Ag2Si (R-3m)

Ag2Si was derived from Li2Si (R-3m) by replacing Li by Ag.

How was it computed?
The DFT code relaxed the cell in r2SCAN, with the DFT code's soft PAW datasets, plane waves to 500 eV, Gaussian smearing of 0.1 eV. A copy was also relaxed with the hybrid HSE06.

Computing times, on virtual CPUs of a shared AMD EPYC server
Method | k-points | One run
r2SCAN | 11×11×11 | 49 s on 1 CPU
r2SCAN+rVV10 | 11×11×11 | 38 s on 1 CPU
HISS | 9×9×9 | 41 s on 8 CPUs
HSE06 | 9×9×9 | 36 s on 8 CPUs
One run is the wall time to compute the 6-atom cell from scratch, at fixed geometry with those k-points, plus any analysis of its bands, orbitals and charges, which differs between methods.

A machine-learned potential finds that this structure, once disturbed, distorts and gains at least 28 meV per atom. The plasma energy is the unscreened one, from the bands' slopes on the Fermi surface, which was sampled on a fine grid of its own, and not on the k-mesh. It is not the plasmon's energy, which is shifted by transitions between bands. Among metals that have been measured, Drude fits to optical data mostly come within 10% of such values for simple and noble metals. They are up to about 40% lower for transition metals and their compounds, and lower still for strongly correlated ones. The mean over directions is a root mean square. The product ρλ of resistivity and mean free path follows from the Fermi surface alone, which was sampled on a fine grid of its own, and not on the k-mesh. It assumes one mean free path λ for all electrons, and gives neither ρ nor λ by itself. The smaller it is, the less resistivity a thin film's or wire's surfaces add. As a guide to real films it is rough: among metals that have been measured, fits to resistivity against thickness match it for some, and are larger for most, at times tenfold. The mean over directions is a harmonic one, and can be far from the value in any one direction: here the values in the basal plane and along c differ by a factor of up to 1.9. HSE06 tends to make a metal's bands too wide and its moments too large, so a GGA is often nearer to measurement.

Where are the atoms?
The crystal is trigonal (R-3m). Its primitive cell in JSON:
{"lattice_angstrom": [[-2.233, 3.8677, 0.0], [2.233, 3.8677, 0.0], [-2.233, -1.2892, -6.0302]], "species": ["Ag", "Ag", "Ag", "Ag", "Si", "Si"], "fractional": [[0.1204, 0.7591, 0.6387], [0.8796, 0.2409, 0.3613], [0.2883, 0.4233, 0.135], [0.7117, 0.5767, 0.865], [0.4337, 0.1326, 0.699], [0.5663, 0.8674, 0.301]]}

What does the calculation predict?
Formation energy (eV/atom): r2SCAN gives 0.235, HSE06 gives 0.225
Volume per atom (Å³): r2SCAN gives 17.36, HSE06 gives 17.60
Drude plasma energy (mean over directions), in eV: r2SCAN gives 5.57
Resistivity times mean free path, ρλ (mean over directions), in 10⁻¹⁶ Ω m²: r2SCAN gives 15.4

It has no band gap in r2SCAN. It has none in HISS or HSE06 either.

What is known of its stability?
At 0 K, PBEsol in a DFT program finds no imaginary vibration at the zone centre. In r2SCAN it is unstable against its elements.